Relaxed structures: MgHgS2

Biaxial strain was applied to MgHgS2 in the (0001) plane. Positive strain is tensile. Indices refer to the conventional cell of the ordered crystal (R3m). On the cubic axes of the simpler crystal in which Mg and Hg aren't told apart, (0001) is of the type {111}. The atoms and the rest of the lattice relaxed, so that the only stress is the imposed one.

MgHgS2 (R3m), -1.2% biaxial strain in the (0001) plane, relaxed in PBEsol (Quantum ESPRESSO):
{"group": "R3m", "cell": {"a": 4.048, "c": 19.992}, "sites": [["Hg", "3a", 0, 0, 0.0021], ["Mg", "3a", 0, 0, 0.4985], ["S", "3a", 0, 0, 0.1286], ["S", "3a", 0, 0, 0.6208]]}

MgHgS2 (R3m), -2.4% biaxial strain in the (0001) plane, relaxed in PBEsol (Quantum ESPRESSO):
{"group": "R3m", "cell": {"a": 3.998, "c": 20.225}, "sites": [["Hg", "3a", 0, 0, 0.9967], ["Mg", "3a", 0, 0, 0.5008], ["S", "3a", 0, 0, 0.3801], ["S", "3a", 0, 0, 0.8724]]}

MgHgS2 (R3m), -3.6% biaxial strain in the (0001) plane, relaxed in PBEsol (Quantum ESPRESSO):
{"group": "R3m", "cell": {"a": 3.949, "c": 20.459}, "sites": [["Hg", "3a", 0, 0, 0.9956], ["Mg", "3a", 0, 0, 0.5], ["S", "3a", 0, 0, 0.381], ["S", "3a", 0, 0, 0.8734]]}

MgHgS2 (R3m), -3.6% biaxial strain in the (0001) plane, other dimensions held, relaxed in PBEsol (Quantum ESPRESSO):
{"group": "R3m", "cell": {"a": 3.949, "c": 19.767}, "sites": [["Hg", "3a", 0, 0, 0.9968], ["Mg", "3a", 0, 0, 0.5013], ["S", "3a", 0, 0, 0.3804], ["S", "3a", 0, 0, 0.8716]]}
